InAl5N4Sb2 (R3)

This crystal was modelled from InAl5N4As2 (R3; itself made from AlN by substitution) by replacing As by Sb.

r2SCAN: meta-GGA DFT (our DFT code), gave the structure
PBEsol: plane-wave DFT (our DFT code), relaxed for itself
PET-OMat-S: machine-learned potential, relaxed for itself

Computing times, on virtual CPUs of a shared AMD EPYC server
Method | k-points | One run
r2SCAN (our DFT code) | 6×6×6 | 81 s on 1 CPU
r2SCAN (GPAW) | 6×6×6 | not given
PBEsol (our DFT code) | 6×6×6 | 63 s on 1 CPU
r2SCAN+D3(BJ) (GPAW) | 6×6×6 | not given
TM (VASP) | 6×6×6 | not given
HSE06 (our DFT code) | 6×6×6 | 3.6 min on 6 CPUs
PET-OMat-S | n/a | under 1 s on 1 CPU
One run is the wall time to compute the 12-atom cell from scratch, at fixed geometry with those k-points, plus any analysis of its bands, orbitals and charges, which differs between methods.

The density of states is a broadened average over interpolated bands, and can be 20% or more from the value at the Fermi level itself.

The crystal is trigonal (R3). Its primitive cell in fractional coordinates:
a, b, c = 7.362, 7.362, 7.362 Å; α, β, γ = 49.58°, 49.58°, 49.58°
N 0.984 0.784 0.3843
N 0.4665 0.4665 0.4665
N 0.784 0.3843 0.984
N 0.3843 0.984 0.784
Al 0.1808 0.7696 0.4812
Al 0.7696 0.4812 0.1808
Al 0.0274 0.0274 0.0274
Al 0.4812 0.1808 0.7696
Al 0.7114 0.7114 0.7114
Sb 0.213 0.213 0.213
Sb 0.8845 0.8845 0.8845
In 0.3533 0.3533 0.3533

At 0 K, PBEsol finds no imaginary vibration at the zone centre.

Formation energy (eV/atom): r2SCAN gives −0.595, PBEsol gives −0.483, PET-OMat-S gives −0.491
Volume per atom (Å³): r2SCAN gives 17.72, PBEsol gives 17.69, PET-OMat-S gives 18.15
Bulk modulus (GPa): PBEsol gives 85, PET-OMat-S gives 79
Density of states within 0.4 eV of E_F (states/eV per atom): r2SCAN gives 0.05, PBEsol gives 0.09
Shear modulus (GPa): PBEsol gives 29, PET-OMat-S gives 33
Debye temperature from elasticity (K): PBEsol gives 335, PET-OMat-S gives 358

It has no band gap in r2SCAN.